Relaxed structures from a DFT study of Na on La's site in La2O3 (P-3m1)

They can include metastable forms and reference structures, such as a clean host or a free molecule. Learned potentials proposed many of the starting structures, and made any amorphous part.

A periodic cell (La47NaO72, charge -2), relaxed in r2SCAN:
120
Lattice="-11.8058 -6.8161 0 0 -13.6322 0 -7.8705 0 12.2532" pbc="T T T"
O -3.906 -13.634 0.014
O -7.879 -6.796 0.014
O -0.011 -6.837 0.014
La -9.864 -14.828 1.528
La -5.883 -14.764 1.512
La -11.808 -11.379 1.515
La -7.869 -11.361 1.496
La -3.87 -11.357 1.526
La -1.942 -8.002 1.528
La -9.872 -7.901 1.524
La -5.914 -7.942 1.514
La -7.922 -4.541 1.529
La -3.932 -4.544 1.514
La -1.933 -1.091 1.529
Na -11.797 -18.177 1.753
O -11.807 -15.888 2.219
O -7.848 -15.894 2.189
O -9.833 -12.518 2.161
O -5.886 -12.485 2.159
O -1.978 -12.507 2.22
O -11.804 -9.112 2.191
O -7.887 -9.083 2.16
O -3.952 -9.078 2.189
O -9.817 -5.689 2.22
O -5.915 -5.67 2.178
O -1.967 -5.7 2.178
O -3.916 -2.265 2.178
O -7.869 -11.362 3.939
O -13.785 -14.766 3.982
O -9.819 -14.769 3.978
O -5.884 -14.755 3.956
O -11.8 -11.383 3.957
O -3.942 -11.347 3.977
O -13.767 -7.965 3.983
O -9.844 -7.969 3.977
O -5.921 -7.945 3.956
O -7.858 -4.535 3.982
O -3.934 -4.545 3.964
O -11.803 -18.176 4.4
La -13.787 -19.321 4.607
La -11.802 -15.886 4.605
La -7.855 -15.899 4.64
La -13.772 -12.497 4.624
La -9.829 -12.501 4.614
La -5.901 -12.488 4.612
La -11.805 -9.107 4.639
La -7.873 -9.094 4.612
La -3.947 -9.08 4.639
La -9.819 -5.691 4.605
La -5.901 -5.68 4.626
La -3.932 -2.273 4.623
O -11.793 -13.611 6.131
O -7.85 -13.611 6.123
O -3.961 -13.633 6.131
O -9.824 -10.253 6.122
O -13.768 -10.244 6.117
O -5.93 -10.221 6.122
O -7.856 -6.84 6.132
O -3.95 -6.81 6.115
O -5.886 -3.396 6.116
O -13.903 -16.959 6.2
O -11.805 -6.972 6.201
O -9.702 -3.334 6.202
La -15.736 -18.156 7.637
La -13.789 -14.794 7.632
La -9.819 -14.781 7.638
La -15.74 -11.361 7.635
La -13.741 -7.956 7.628
La -9.854 -7.961 7.64
La -11.806 -4.545 7.556
La -7.88 -4.516 7.629
La -11.793 -11.401 7.656
La -7.868 -11.361 7.665
La -5.939 -7.941 7.656
La -5.872 -1.108 7.659
O -11.803 -15.924 8.248
O -13.755 -5.671 8.247
O -9.853 -5.67 8.247
O -15.78 -15.884 8.313
O -13.784 -12.505 8.289
O -9.816 -12.502 8.323
O -5.906 -12.477 8.325
O -15.726 -9.096 8.288
O -11.801 -9.135 8.312
O -7.881 -9.104 8.324
O -5.902 -5.666 8.288
O -7.83 -2.247 8.313
O -11.804 -4.544 10.033
O -15.723 -18.19 10.064
O -13.747 -14.771 10.07
O -9.857 -14.777 10.064
O -17.745 -14.742 10.081
O -15.739 -11.36 10.077
O -11.809 -11.408 10.082
O -7.868 -11.361 10.129
O -17.664 -7.933 10.082
O -13.783 -7.93 10.068
O -9.833 -7.931 10.065
O -7.882 -4.565 10.068
La -15.763 -15.904 10.75
La -11.799 -15.917 10.724
La -17.714 -12.489 10.744
La -13.775 -12.508 10.746
La -15.73 -9.086 10.745
La -13.764 -5.668 10.722
La -9.85 -5.679 10.723
La -7.855 -2.251 10.749
La -17.716 -19.292 10.806
La -9.813 -12.499 10.803
La -11.791 -9.11 10.75
La -7.882 -9.108 10.805
O -17.525 -16.933 12.138
O -10.021 -10.123 12.138
O -7.864 -0.212 12.139
O -15.709 -13.624 12.236
O -17.715 -10.258 12.236
O -13.797 -10.202 12.234
O -11.833 -6.78 12.242
O -9.854 -3.452 12.243
O -13.725 -3.403 12.244

A periodic cell (La47NaO72, charge -2), relaxed in r2SCAN:
120
Lattice="-11.8058 -6.8161 0 0 -13.6322 0 -7.8705 0 12.2532" pbc="T T T"
O -3.917 -13.636 0.005
O -7.878 -6.798 0.004
O -0.013 -6.832 0.004
La -9.862 -14.826 1.522
La -5.888 -14.765 1.51
La -11.81 -11.377 1.51
La -7.871 -11.361 1.492
La -3.875 -11.352 1.521
La -1.947 -8.002 1.523
La -9.875 -7.903 1.521
La -5.917 -7.94 1.51
La -7.924 -4.537 1.523
La -3.937 -4.544 1.509
La -1.935 -1.092 1.522
Na -11.805 -18.177 1.784
O -11.808 -15.877 2.211
O -7.85 -15.895 2.19
O -9.836 -12.517 2.157
O -5.889 -12.485 2.156
O -1.991 -12.51 2.209
O -11.808 -9.111 2.188
O -7.89 -9.082 2.156
O -3.956 -9.075 2.188
O -9.814 -5.692 2.21
O -5.919 -5.669 2.174
O -1.971 -5.699 2.173
O -3.918 -2.264 2.174
O -7.872 -11.36 3.933
O -13.788 -14.766 3.98
O -9.821 -14.768 3.975
O -5.886 -14.755 3.954
O -11.804 -11.383 3.954
O -3.947 -11.345 3.975
O -13.769 -7.963 3.98
O -9.847 -7.967 3.974
O -5.926 -7.942 3.954
O -7.863 -4.534 3.98
O -3.936 -4.544 3.957
O -11.807 -18.175 4.33
La -13.786 -19.315 4.601
La -11.804 -15.891 4.603
La -7.856 -15.898 4.636
La -13.778 -12.497 4.619
La -9.831 -12.499 4.61
La -5.907 -12.488 4.609
La -11.808 -9.105 4.634
La -7.878 -9.094 4.609
La -3.952 -9.078 4.634
La -9.83 -5.687 4.601
La -5.902 -5.677 4.622
La -3.934 -2.274 4.619
O -11.794 -13.607 6.131
O -7.854 -13.609 6.119
O -3.964 -13.632 6.13
O -9.826 -10.251 6.117
O -13.772 -10.242 6.11
O -5.934 -10.223 6.117
O -7.856 -6.84 6.13
O -3.953 -6.809 6.11
O -5.889 -3.397 6.111
O -13.886 -16.97 6.187
O -11.808 -6.947 6.188
O -9.723 -3.346 6.189
La -15.739 -18.162 7.631
La -13.789 -14.789 7.623
La -9.826 -14.777 7.631
La -15.742 -11.36 7.627
La -11.795 -11.399 7.649
La -13.747 -7.953 7.623
La -9.852 -7.958 7.631
La -5.943 -7.943 7.649
La -11.803 -4.542 7.557
La -7.881 -4.519 7.622
La -5.874 -1.107 7.65
La -7.871 -11.361 7.659
O -11.807 -15.919 8.246
O -13.757 -5.671 8.244
O -9.852 -5.671 8.246
O -15.779 -15.887 8.299
O -13.786 -12.503 8.281
O -9.819 -12.5 8.32
O -5.91 -12.477 8.32
O -15.728 -9.095 8.281
O -11.802 -9.129 8.299
O -7.884 -9.104 8.319
O -5.903 -5.666 8.281
O -7.836 -2.248 8.3
O -11.806 -4.543 10.027
O -15.726 -18.191 10.057
O -13.754 -14.768 10.06
O -9.861 -14.774 10.057
O -17.746 -14.742 10.072
O -15.742 -11.359 10.07
O -11.811 -11.405 10.073
O -7.87 -11.361 10.126
O -17.669 -7.934 10.074
O -13.784 -7.933 10.059
O -9.834 -7.931 10.057
O -7.882 -4.562 10.06
La -15.767 -15.905 10.743
La -11.804 -15.913 10.718
La -17.718 -12.489 10.737
La -13.776 -12.506 10.738
La -15.73 -9.083 10.738
La -11.792 -9.109 10.742
La -13.768 -5.672 10.716
La -9.849 -5.679 10.717
La -7.861 -2.249 10.742
La -17.717 -19.292 10.8
La -9.816 -12.498 10.801
La -7.884 -9.106 10.799
O -17.522 -16.928 12.134
O -10.028 -10.119 12.132
O -7.868 -0.216 12.133
O -15.709 -13.621 12.231
O -17.717 -10.259 12.232
O -13.8 -10.2 12.23
O -11.836 -6.779 12.236
O -9.856 -3.451 12.236
O -13.728 -3.402 12.236

A periodic cell (La23NaO36, charge +1, atomic moments summing to 0.9 μB), relaxed in r2SCAN:
60
Lattice="7.8705 0 -6.1266 -3.9353 6.8161 -6.1266 3.9353 6.8161 6.1266" pbc="T T T"
O 5.913 5.722 -8.32
O 1.99 5.699 -8.227
La 5.818 7.977 -7.784
La 3.964 4.524 -7.623
La 1.886 7.979 -7.623
O 5.822 3.557 -6.16
O 0.068 6.902 -6.191
O 4.006 7.016 -6.214
O 2.051 10.205 -6.204
O 5.763 10.17 -6.238
O 7.75 13.474 -6.235
O 7.888 6.511 -5.893
Na 7.831 1.924 -4.89
La 3.993 2.306 -4.599
La -1.993 5.678 -4.63
La 1.93 5.71 -4.611
La 5.883 5.701 -4.632
La 7.909 9.048 -4.617
La -0.06 9.094 -4.61
La 3.948 9.098 -4.597
La 5.962 12.582 -4.52
O -0.006 4.559 -4
O 3.918 4.617 -3.988
O -1.986 7.93 -4.03
O 1.952 7.991 -3.956
O 5.92 7.964 -3.955
O 7.873 11.321 -3.959
O 3.947 11.411 -3.971
O 5.894 1.14 -3.867
O 7.865 3.782 -3.569
O 7.838 2.726 -2.678
O 3.926 2.319 -2.167
O 9.726 5.646 -2.249
O 1.953 5.726 -2.198
O 6.002 5.702 -2.228
O 7.904 9.08 -2.192
O 0.01 2.281 -2.143
O -0.048 8.994 -2.085
O 3.943 9.087 -2.143
O 1.965 12.519 -2.098
La 1.967 1.176 -1.466
La 0.008 4.543 -1.473
La 3.948 4.593 -1.529
La 9.874 7.931 -1.518
La 1.989 7.976 -1.519
La 5.941 7.991 -1.513
La -0.047 11.352 -1.461
La 3.943 11.363 -1.49
La 7.851 4.733 -1.163
O 2.124 3.581 -0.062
O 7.884 6.872 -0.002
O 1.958 10.194 -0.006
O 5.912 10.193 -0.026
O 3.918 6.739 0.071
La 2.038 5.649 1.478
La 3.958 9.101 1.512
La 5.875 5.729 1.628
O 2.006 7.936 2.153
O 5.923 7.975 2.206
O 3.97 4.517 2.262

A periodic cell (La23NaO36, charge +1, net moment 1 μB), relaxed in HSE06:
60
Lattice="7.8705 0 -6.1266 -3.9353 6.8161 -6.1266 3.9353 6.8161 6.1266" pbc="T T T"
O 1.87 5.817 -8.462
O 5.9 5.616 -8.241
O 3.865 9.03 -8.199
La 3.852 4.587 -7.684
La 5.844 7.882 -7.672
La 1.986 7.939 -7.394
O 5.558 3.438 -6.205
O 1.983 3.478 -6.063
O 3.812 6.739 -6.143
O 0.024 6.787 -6.122
O 7.851 6.828 -6.09
O 1.879 10.174 -6.105
O 5.811 10.274 -6.01
O 7.231 0.712 -5.29
La 3.827 2.388 -4.737
La 5.742 12.313 -4.684
La 5.902 5.633 -4.597
La -0.057 9.086 -4.558
La 3.86 9.081 -4.578
La 7.768 9.082 -4.641
La -1.892 5.634 -4.507
La 1.957 5.662 -4.51
Na 8.278 2.505 -4.394
O 7.897 4.636 -3.956
O 5.806 7.913 -3.977
O 7.845 11.39 -4.028
O 3.921 4.585 -3.87
O -1.874 7.844 -3.895
O 1.924 7.944 -3.907
O 3.793 11.346 -3.934
O 0.007 4.505 -3.837
O 4.12 2.172 -2.368
O 3.899 9.116 -2.153
O 7.722 9.105 -2.238
O -0.029 2.235 -2.079
O 1.944 5.675 -2.075
O 5.94 5.698 -2.093
O 9.845 5.736 -2.053
O -0.054 9.102 -2.081
O 1.887 12.573 -2.112
La 2.079 1.253 -1.559
La 7.851 4.465 -1.599
La 5.795 7.956 -1.551
La 3.952 4.489 -1.48
La 1.928 7.943 -1.465
La 9.684 8.088 -1.521
La -0.008 11.31 -1.527
La 3.864 11.422 -1.498
La 0.012 4.501 -1.407
O 2.213 3.339 -0.156
O 2.017 10.269 -0.014
O 0.036 13.595 -0.003
O 3.929 6.858 0.06
O 8.057 6.996 0.214
La 5.813 5.738 1.553
La 1.94 5.751 1.576
La 3.877 9.09 1.552
O 3.896 4.561 2.23
O 1.89 8.007 2.182
O 5.858 8.012 2.167

A periodic cell (La23NaO36), relaxed in HSE06:
60
Lattice="7.8705 0 -6.1266 -3.9353 6.8161 -6.1266 3.9353 6.8161 6.1266" pbc="T T T"
O 1.894 5.829 -8.448
O 5.889 5.656 -8.24
O 3.86 9.02 -8.152
La 3.874 4.569 -7.67
La 5.865 7.92 -7.652
La 1.971 7.941 -7.376
O 5.52 3.506 -6.161
O 3.811 6.731 -6.103
O 0.02 6.819 -6.114
O 7.868 6.815 -6.096
O 1.99 3.482 -6.049
O 5.848 10.268 -6.015
O 7.013 0.71 -5.419
La 3.809 2.379 -4.722
La 5.827 12.339 -4.69
La 5.88 5.606 -4.607
La 3.899 9.095 -4.568
La 7.809 9.055 -4.597
La -1.96 5.7 -4.529
La 1.948 5.68 -4.502
La -0.052 9.114 -4.537
Na 8.142 2.375 -4.401
O 7.884 4.587 -3.98
O 5.834 7.911 -3.979
O 7.853 11.34 -3.983
O -0.022 4.556 -3.862
O 3.885 4.566 -3.863
O -1.872 7.893 -3.871
O 1.943 7.97 -3.914
O 3.843 11.349 -3.938
O 4.116 2.154 -2.36
O 3.934 9.122 -2.151
O 7.782 9.068 -2.193
O -0.033 2.298 -2.097
O 1.936 5.697 -2.081
O 5.924 5.676 -2.147
O 9.799 5.699 -2.08
O -0.026 9.115 -2.074
O 1.942 12.565 -2.133
La 7.834 4.466 -1.599
La 2.024 1.242 -1.523
La 3.944 4.49 -1.486
La 5.844 7.924 -1.539
La 1.958 7.967 -1.47
La 9.78 8.025 -1.456
La 0.005 11.358 -1.527
La 3.89 11.422 -1.513
La -0.001 4.544 -1.428
O 2.242 3.351 -0.155
O 0.068 13.5 -0.078
O 5.817 3.39 0.009
O 3.97 6.852 0.015
O 2.024 10.255 -0.017
O 7.854 6.939 0.184
La 5.868 5.758 1.539
La 1.931 5.71 1.577
La 3.88 9.128 1.56
O 3.91 4.582 2.227
O 1.937 7.971 2.173
O 5.838 8.03 2.201

A periodic cell (La23NaO36, charge -2), relaxed in HSE06:
60
Lattice="7.8705 0 -6.1266 -3.9353 6.8161 -6.1266 3.9353 6.8161 6.1266" pbc="T T T"
O 1.951 5.646 -8.335
O 5.942 5.709 -8.288
La 1.947 7.9 -7.685
La 5.961 7.959 -7.684
O 3.937 9.088 -7.687
La 3.968 4.524 -7.638
O 5.715 3.461 -6.279
O 3.887 6.585 -6.069
O -0.035 6.781 -6.144
O 6.129 10.296 -6.071
La 3.936 9.087 -4.763
La 3.985 2.215 -4.591
La 5.872 5.615 -4.63
La 1.975 5.669 -4.642
La -1.942 5.75 -4.591
La -0.039 9.145 -4.63
La 7.876 9.1 -4.642
La 5.974 12.5 -4.631
Na 7.874 2.27 -4.473
O 5.88 7.938 -4.074
O 1.969 7.978 -4.073
O 3.959 11.345 -4.075
O 5.918 1.111 -3.926
O -0.007 4.532 -3.941
O 3.911 4.478 -3.939
O 7.844 4.543 -3.924
O -1.954 7.975 -3.924
O 7.94 11.371 -3.939
O 3.936 9.089 -2.299
O 3.942 2.224 -2.162
O 1.954 5.724 -2.231
O 5.88 5.71 -2.208
O 9.794 5.699 -2.16
O 0.039 9.093 -2.208
O 7.839 9.055 -2.232
O 2.013 12.487 -2.233
O -0.001 2.272 -2.15
La 7.836 4.589 -1.558
La 1.999 7.968 -1.574
La 5.874 7.97 -1.574
La 3.934 11.326 -1.575
La 1.942 1.122 -1.49
La 0.027 4.529 -1.49
La 3.901 4.525 -1.511
La 9.837 7.983 -1.49
La 0.002 11.399 -1.511
O 2.105 3.538 -0.153
O 0.049 13.446 -0.152
O 3.951 6.905 -0.062
O 2.037 10.166 -0.059
O 5.818 10.195 -0.061
O 0.049 6.802 -0.018
O 7.856 6.865 -0.019
O 5.729 3.565 0.054
La 1.894 5.666 1.537
La 5.89 5.679 1.484
La 3.935 9.088 1.504
O 3.891 4.597 2.187
O 1.981 7.95 2.185
O 5.897 7.964 2.184

A periodic cell (La23NaO36, charge -1, net moment 1 μB), relaxed in HSE06:
60
Lattice="7.8705 0 -6.1266 -3.9353 6.8161 -6.1266 3.9353 6.8161 6.1266" pbc="T T T"
O 1.924 5.643 -8.323
O 5.956 5.676 -8.286
O 3.944 9.115 -7.948
La 2.003 7.91 -7.698
La 5.897 7.933 -7.681
La 3.95 4.542 -7.641
O 5.704 3.466 -6.279
O 3.892 6.697 -6.136
O -0.017 6.788 -6.129
O 6.03 10.263 -6.084
La -0.05 9.092 -4.653
La 3.905 9.08 -4.696
La 4.014 2.236 -4.623
La 5.911 5.635 -4.621
La -1.895 5.68 -4.557
La 1.984 5.664 -4.63
La 7.851 9.089 -4.638
La 5.882 12.463 -4.592
Na 7.886 2.334 -4.295
O 5.948 1.076 -3.993
O 3.934 4.51 -3.961
O -1.979 7.916 -3.974
O 5.868 7.942 -4.037
O 1.952 7.955 -4.019
O 3.902 11.347 -3.989
O 7.91 11.385 -3.963
O 0.023 4.506 -3.919
O 7.889 4.61 -3.919
O 3.914 9.08 -2.25
O 3.996 2.24 -2.198
O 1.965 5.7 -2.21
O 5.902 5.711 -2.195
O -0.004 9.069 -2.199
O 7.82 9.075 -2.227
O 0.016 2.247 -2.125
O 9.881 5.73 -2.09
O 1.935 12.516 -2.144
La 2.03 1.186 -1.513
La 3.937 4.533 -1.517
La 7.865 4.596 -1.536
La 1.976 7.936 -1.546
La 5.868 7.97 -1.549
La 9.79 8.039 -1.5
La 0.001 11.277 -1.53
La 3.909 11.33 -1.519
La 0.046 4.51 -1.45
O 2.16 3.505 -0.162
O 1.991 10.179 -0.052
O 0.023 13.529 -0.067
O 0.061 6.807 -0.002
O 3.946 6.864 0.003
O 7.841 6.853 -0.01
O 5.823 10.198 -0.043
O 5.802 3.517 0.054
La 5.867 5.679 1.516
La 3.955 9.066 1.525
La 1.941 5.687 1.553
O 3.905 4.539 2.214
O 1.965 7.973 2.199
O 5.93 7.968 2.194

A periodic cell (La23NaO36, charge +1, net moment 1 μB), relaxed in DD-RSH-CAM:
60
Lattice="7.8705 0 -6.1266 -3.9353 6.8161 -6.1266 3.9353 6.8161 6.1266" pbc="T T T"
O 1.868 5.766 -8.464
O 5.916 5.614 -8.292
O 3.918 9.036 -8.154
La 3.875 4.577 -7.716
La 5.867 7.874 -7.686
La 2.019 7.918 -7.446
O 5.521 3.454 -6.269
O 3.816 6.704 -6.173
O 2.013 3.439 -6.067
O 0.064 6.814 -6.131
O 5.817 10.264 -6.009
O 7.45 0.429 -5.636
O 6.665 1.013 -4.782
La 3.858 2.359 -4.758
La 7.791 9.074 -4.662
La 5.715 12.303 -4.676
La 5.925 5.608 -4.617
La -0.015 9.079 -4.571
La 3.886 9.068 -4.59
La -1.874 5.648 -4.531
La 1.99 5.653 -4.543
Na 8.311 2.467 -4.388
O 7.854 11.41 -4.119
O 7.934 4.616 -3.966
O 5.833 7.892 -4.021
O 0.016 4.512 -3.878
O 3.937 4.552 -3.904
O -1.847 7.844 -3.907
O 1.96 7.932 -3.915
O 3.767 11.331 -3.913
O 4.136 2.157 -2.388
O 7.744 9.102 -2.287
O 5.945 5.672 -2.165
O 3.94 9.094 -2.17
O -0.013 2.233 -2.095
O 1.966 5.66 -2.113
O -0.025 9.088 -2.079
O 9.886 5.737 -2.031
O 1.856 12.593 -2.002
La 2.12 1.279 -1.569
La 7.865 4.478 -1.601
La 5.842 7.918 -1.575
La 9.702 8.087 -1.564
La 0.029 4.518 -1.454
La 3.977 4.476 -1.518
La 1.966 7.929 -1.491
La -0.005 11.275 -1.523
La 3.863 11.392 -1.496
O 2.273 3.333 -0.165
O 5.817 3.352 -0.01
O 0.02 6.786 0
O 2.052 10.21 -0.025
O 3.973 6.825 0.057
O 7.891 6.916 0.121
La 5.813 5.746 1.546
La 3.906 9.085 1.542
La 1.964 5.725 1.569
O 1.917 7.983 2.17
O 5.879 8 2.185
O 3.913 4.548 2.255

A periodic cell (La23NaO36), relaxed in DD-RSH-CAM:
60
Lattice="7.8705 0 -6.1266 -3.9353 6.8161 -6.1266 3.9353 6.8161 6.1266" pbc="T T T"
O 1.891 5.824 -8.456
O 5.886 5.663 -8.239
O 3.859 9.015 -8.145
La 3.875 4.574 -7.661
La 5.867 7.926 -7.664
La 1.967 7.933 -7.375
O 5.497 3.512 -6.157
O 3.798 6.734 -6.102
O 0.024 6.818 -6.123
O 7.866 6.816 -6.098
O 1.985 3.485 -6.044
O 5.849 10.273 -6.002
O 7.038 0.681 -5.436
La 3.78 2.395 -4.729
La 5.837 12.327 -4.694
La 5.881 5.603 -4.598
La 3.898 9.092 -4.563
La 7.814 9.051 -4.589
La -1.954 5.698 -4.521
La 1.945 5.692 -4.508
La -0.053 9.114 -4.543
Na 8.141 2.356 -4.39
O 7.888 4.58 -3.982
O 5.835 7.91 -3.978
O 7.861 11.336 -3.973
O -0.02 4.557 -3.861
O 3.881 4.579 -3.855
O -1.865 7.89 -3.87
O 1.942 7.975 -3.906
O 3.84 11.35 -3.943
O 4.111 2.156 -2.37
O 3.937 9.123 -2.158
O 7.777 9.067 -2.19
O -0.037 2.304 -2.088
O 1.936 5.699 -2.087
O 5.938 5.672 -2.148
O 9.799 5.7 -2.081
O -0.024 9.118 -2.079
O 1.943 12.561 -2.141
La 7.843 4.455 -1.612
La 2.027 1.24 -1.53
La 3.951 4.492 -1.482
La 5.838 7.916 -1.548
La 1.961 7.97 -1.469
La 0.004 11.359 -1.53
La 3.887 11.424 -1.522
La -0.003 4.56 -1.447
La 9.773 8.024 -1.447
O 2.266 3.345 -0.171
O 0.076 13.487 -0.078
O 5.819 3.377 0.006
O 3.975 6.859 0.012
O 2.033 10.256 -0.021
O 7.863 6.955 0.204
La 5.859 5.764 1.547
La 1.93 5.72 1.584
La 3.865 9.13 1.57
O 3.906 4.582 2.229
O 1.934 7.972 2.184
O 5.822 8.033 2.207

A periodic cell (La23NaO36, charge -2), relaxed in DD-RSH-CAM:
60
Lattice="7.8705 0 -6.1266 -3.9353 6.8161 -6.1266 3.9353 6.8161 6.1266" pbc="T T T"
O 1.952 5.647 -8.337
O 5.941 5.711 -8.29
La 1.947 7.899 -7.688
La 5.962 7.96 -7.686
O 3.937 9.088 -7.676
La 3.969 4.524 -7.641
O 5.708 3.464 -6.282
O 3.885 6.58 -6.068
O -0.035 6.78 -6.144
O 6.135 10.297 -6.069
La 3.935 9.087 -4.76
La 3.986 2.214 -4.587
La 5.87 5.614 -4.627
La 1.976 5.669 -4.639
La -1.942 5.751 -4.587
La -0.039 9.147 -4.627
La 7.876 9.1 -4.638
La 5.976 12.499 -4.627
Na 7.874 2.27 -4.455
O 5.879 7.938 -4.073
O 1.969 7.979 -4.072
O 3.96 11.345 -4.074
O 5.916 1.11 -3.922
O -0.008 4.532 -3.939
O 3.91 4.477 -3.937
O 7.843 4.545 -3.92
O -1.952 7.974 -3.92
O 7.941 11.371 -3.936
O 3.935 9.089 -2.302
O 3.944 2.224 -2.164
O -0.001 2.272 -2.153
O 1.955 5.725 -2.234
O 5.881 5.71 -2.21
O 9.793 5.697 -2.163
O 0.038 9.092 -2.21
O 7.837 9.055 -2.235
O 2.014 12.485 -2.236
La 7.834 4.589 -1.56
La 1.999 7.969 -1.579
La 5.873 7.97 -1.579
La 3.935 11.325 -1.58
La 1.942 1.121 -1.496
La 0.027 4.53 -1.496
La 3.901 4.524 -1.515
La 9.836 7.983 -1.497
La 0.001 11.4 -1.515
O 2.111 3.543 -0.156
O 0.05 13.438 -0.155
O 3.952 6.907 -0.062
O 2.039 10.165 -0.061
O 5.815 10.195 -0.062
O 0.05 6.801 -0.019
O 7.856 6.866 -0.02
O 5.725 3.57 0.056
La 1.893 5.666 1.54
La 5.891 5.679 1.488
La 3.935 9.088 1.505
O 3.89 4.599 2.189
O 1.981 7.949 2.186
O 5.897 7.965 2.185

A periodic cell (La23NaO36, charge -1, net moment 1 μB), relaxed in DD-RSH-CAM:
60
Lattice="7.8705 0 -6.1266 -3.9353 6.8161 -6.1266 3.9353 6.8161 6.1266" pbc="T T T"
O 1.921 5.64 -8.32
O 5.96 5.675 -8.282
O 3.945 9.115 -7.928
La 2.002 7.904 -7.701
La 5.901 7.931 -7.687
La 3.955 4.541 -7.644
O 5.68 3.459 -6.284
O 3.884 6.683 -6.139
O -0.03 6.787 -6.129
O 6.052 10.274 -6.082
La 3.901 9.083 -4.694
La 4.023 2.229 -4.614
La 5.91 5.634 -4.611
La 1.987 5.66 -4.624
La -0.054 9.094 -4.645
La 7.851 9.099 -4.637
La 5.875 12.46 -4.573
La -1.885 5.684 -4.541
Na 7.889 2.332 -4.255
O 5.942 1.07 -3.974
O 3.936 4.506 -3.959
O -1.965 7.911 -3.953
O 5.864 7.941 -4.046
O 1.955 7.955 -4.028
O 3.899 11.348 -3.99
O 7.913 11.396 -3.965
O 0.023 4.504 -3.919
O 7.889 4.611 -3.913
O 3.912 9.077 -2.26
O 4.001 2.237 -2.198
O 1.967 5.702 -2.213
O 5.904 5.714 -2.197
O -0.001 9.066 -2.199
O 7.816 9.077 -2.239
O 0.016 2.25 -2.13
O 9.881 5.731 -2.095
O 1.927 12.515 -2.144
La 1.976 7.936 -1.557
La 5.866 7.968 -1.562
La 2.039 1.19 -1.53
La 0.052 4.511 -1.464
La 3.935 4.526 -1.521
La 7.865 4.6 -1.539
La 9.782 8.045 -1.519
La -0.004 11.265 -1.543
La 3.902 11.328 -1.529
O 2.175 3.503 -0.173
O 1.989 10.179 -0.057
O 0.022 13.548 -0.068
O 0.065 6.801 -0.003
O 3.954 6.871 0.004
O 7.85 6.857 -0.011
O 5.807 10.199 -0.046
O 5.798 3.531 0.058
La 5.862 5.677 1.522
La 3.959 9.065 1.529
La 1.938 5.689 1.558
O 3.898 4.539 2.212
O 1.966 7.973 2.198
O 5.932 7.968 2.195

A periodic cell (La23NaO36, charge +1, net moment 1 μB), relaxed in HSE06:
60
Lattice="7.8705 0 -6.1266 -3.9353 6.8161 -6.1266 3.9353 6.8161 6.1266" pbc="T T T"
O 1.861 5.817 -8.473
O 5.9 5.617 -8.241
O 3.859 9.028 -8.192
La 3.85 4.592 -7.694
La 5.839 7.885 -7.67
La 1.979 7.933 -7.392
O 5.524 3.433 -6.205
O 1.988 3.482 -6.06
O 3.802 6.729 -6.142
O -3.852 6.82 -6.126
O 0.032 6.786 -6.121
O 7.854 6.822 -6.099
O 1.879 10.172 -6.115
O 5.798 10.267 -5.998
O 7.212 0.71 -5.301
La 3.818 2.394 -4.734
La 5.729 12.312 -4.687
La 5.899 5.626 -4.6
La -0.051 9.083 -4.553
La 3.862 9.081 -4.577
La 7.766 9.079 -4.643
La -1.892 5.638 -4.507
La 1.96 5.669 -4.511
Na 8.289 2.491 -4.405
O 7.838 11.395 -4.051
O 7.9 4.626 -3.966
O 5.807 7.906 -3.987
O 3.919 4.589 -3.865
O -1.872 7.846 -3.89
O 1.926 7.946 -3.897
O 3.789 11.344 -3.93
O 0.01 4.511 -3.837
O 4.123 2.175 -2.364
O 3.911 9.115 -2.151
O 7.72 9.108 -2.248
O -0.036 2.238 -2.072
O 1.944 5.674 -2.069
O 5.944 5.692 -2.107
O -0.051 9.099 -2.069
O 1.89 12.575 -2.107
O 9.847 5.737 -2.04
La 2.078 1.261 -1.556
La 7.852 4.46 -1.6
La 5.805 7.948 -1.553
La 3.955 4.489 -1.48
La 1.938 7.945 -1.463
La 9.678 8.091 -1.526
La -0.003 11.311 -1.532
La 3.864 11.418 -1.495
La 0.015 4.51 -1.409
O 2.226 3.335 -0.142
O 2.031 10.262 -0.011
O 3.943 6.854 0.06
O 8.016 6.993 0.213
La 1.942 5.745 1.575
La 5.817 5.746 1.553
La 3.878 9.097 1.557
O 3.898 4.559 2.233
O 1.891 8.003 2.182
O 5.854 8.013 2.176

A periodic cell (La23NaO36, charge +1, net moment 1 μB), relaxed in DD-RSH-CAM:
60
Lattice="7.8705 0 -6.1266 -3.9353 6.8161 -6.1266 3.9353 6.8161 6.1266" pbc="T T T"
O 1.866 5.824 -8.467
O 5.906 5.619 -8.242
O 3.861 9.028 -8.187
La 3.855 4.6 -7.695
La 5.844 7.888 -7.673
La 1.977 7.941 -7.394
O 5.526 3.44 -6.211
O 1.983 3.486 -6.062
O 3.801 6.744 -6.144
O 0.025 6.787 -6.128
O 7.854 6.826 -6.091
O 1.879 10.167 -6.108
O 5.806 10.281 -5.999
O 7.246 0.71 -5.293
La 3.808 2.401 -4.739
La 5.74 12.312 -4.677
La 5.899 5.63 -4.595
La -0.062 9.08 -4.558
La 3.858 9.082 -4.565
La 7.771 9.079 -4.635
La -1.889 5.631 -4.499
La 1.955 5.671 -4.505
Na 8.284 2.492 -4.38
O 7.901 4.628 -3.959
O 5.806 7.913 -3.977
O 7.842 11.389 -4.034
O 3.913 4.593 -3.868
O -1.87 7.841 -3.886
O 1.922 7.947 -3.906
O 3.798 11.346 -3.931
O 0.011 4.508 -3.836
O 4.112 2.172 -2.373
O 3.903 9.114 -2.152
O 7.722 9.11 -2.24
O -0.034 2.233 -2.082
O 1.945 5.673 -2.077
O 5.945 5.7 -2.097
O 9.843 5.732 -2.056
O -0.049 9.099 -2.085
O 1.889 12.565 -2.118
La 2.074 1.249 -1.565
La 7.852 4.46 -1.605
La 5.8 7.958 -1.557
La 3.957 4.488 -1.488
La 1.93 7.938 -1.471
La 9.676 8.088 -1.525
La -0.01 11.304 -1.541
La 3.864 11.421 -1.5
La 0.015 4.498 -1.411
O 2.231 3.33 -0.162
O 2.02 10.269 -0.017
O 0.053 13.595 0.006
O 3.937 6.859 0.059
O 8.065 7.009 0.231
La 1.942 5.748 1.578
La 5.813 5.737 1.559
La 3.875 9.092 1.561
O 3.899 4.555 2.227
O 1.889 8.003 2.188
O 5.852 8.009 2.17
